Relaxed structures: Sr2NH

In Sr2NH, every Sr atom was replaced by Ca, Ba or Pb. Each began in the structure of Sr2NH, and the atoms and the lattice relaxed within its symmetry.

Sr2NH (R-3m), relaxed in LDA (VASP):
{"group": "R-3m", "cell": {"a": 3.73, "c": 18.487}, "sites": [["H", "3a", 0, 0, 0], ["N", "3b", 0, 0, 0.5], ["Sr", "6c", 0, 0, 0.2397]]}

Sr2NH (R-3m), relaxed in vdW-DF2 (SIESTA):
{"group": "R-3m", "cell": {"a": 3.874, "c": 19.257}, "sites": [["H", "3a", 0, 0, 0], ["N", "3b", 0, 0, 0.5], ["Sr", "6c", 0, 0, 0.239]]}

Ca2NH (R-3m), relaxed in PBEsol (Quantum ESPRESSO):
{"group": "R-3m", "cell": {"a": 3.528, "c": 17.32}, "sites": [["Ca", "6c", 0, 0, 0.2381], ["H", "3a", 0, 0, 0], ["N", "3b", 0, 0, 0.5]]}

Ca2NH (R-3m), relaxed in LDA (VASP):
{"group": "R-3m", "cell": {"a": 3.489, "c": 17.076}, "sites": [["Ca", "6c", 0, 0, 0.2388], ["H", "3a", 0, 0, 0], ["N", "3b", 0, 0, 0.5]]}

Ca2NH (R-3m), relaxed in vdW-DF2 (SIESTA):
{"group": "R-3m", "cell": {"a": 3.614, "c": 17.739}, "sites": [["Ca", "6c", 0, 0, 0.238], ["H", "3a", 0, 0, 0], ["N", "3b", 0, 0, 0.5]]}

Ba2NH (R-3m), relaxed in PBEsol (Quantum ESPRESSO):
{"group": "R-3m", "cell": {"a": 3.968, "c": 20.44}, "sites": [["Ba", "6c", 0, 0, 0.24], ["H", "3a", 0, 0, 0], ["N", "3b", 0, 0, 0.5]]}

Ba2NH (R-3m), relaxed in LDA (VASP):
{"group": "R-3m", "cell": {"a": 3.906, "c": 20.198}, "sites": [["Ba", "6c", 0, 0, 0.2403], ["H", "3a", 0, 0, 0], ["N", "3b", 0, 0, 0.5]]}

Ba2NH (R-3m), relaxed in vdW-DF2 (SIESTA):
{"group": "R-3m", "cell": {"a": 4.132, "c": 21.008}, "sites": [["Ba", "6c", 0, 0, 0.24], ["H", "3a", 0, 0, 0], ["N", "3b", 0, 0, 0.5]]}

Pb2NH (R-3m), unstable to distortion according to a learned potential, relaxed in LDA (VASP):
{"group": "R-3m", "cell": {"a": 3.565, "c": 17.822}, "sites": [["H", "3a", 0, 0, 0], ["N", "3b", 0, 0, 0.5], ["Pb", "6c", 0, 0, 0.2464]]}

Pb2NH (R-3m), unstable to distortion according to a learned potential, relaxed in vdW-DF2 (SIESTA):
{"group": "R-3m", "cell": {"a": 3.868, "c": 19.028}, "sites": [["H", "3a", 0, 0, 0], ["N", "3b", 0, 0, 0.5], ["Pb", "6c", 0, 0, 0.2424]]}

Ca2NH (R-3m), held on the lattice of Sr2NH, relaxed in PBEsol (Quantum ESPRESSO):
{"group": "R-3m", "cell": {"a": 3.766, "c": 18.726}, "sites": [["Ca", "6c", 0, 0, 0.2325], ["H", "3a", 0, 0, 0], ["N", "3b", 0, 0, 0.5]]}

Ca2NH (R-3m), held on the lattice of Sr2NH, relaxed in LDA (VASP):
{"group": "R-3m", "cell": {"a": 3.73, "c": 18.488}, "sites": [["Ca", "6c", 0, 0, 0.233], ["H", "3a", 0, 0, 0], ["N", "3b", 0, 0, 0.5]]}

Ca2NH (R-3m), held on the lattice of Sr2NH, relaxed in vdW-DF2 (SIESTA):
{"group": "R-3m", "cell": {"a": 3.874, "c": 19.257}, "sites": [["Ca", "6c", 0, 0, 0.2323], ["H", "3a", 0, 0, 0], ["N", "3b", 0, 0, 0.5]]}
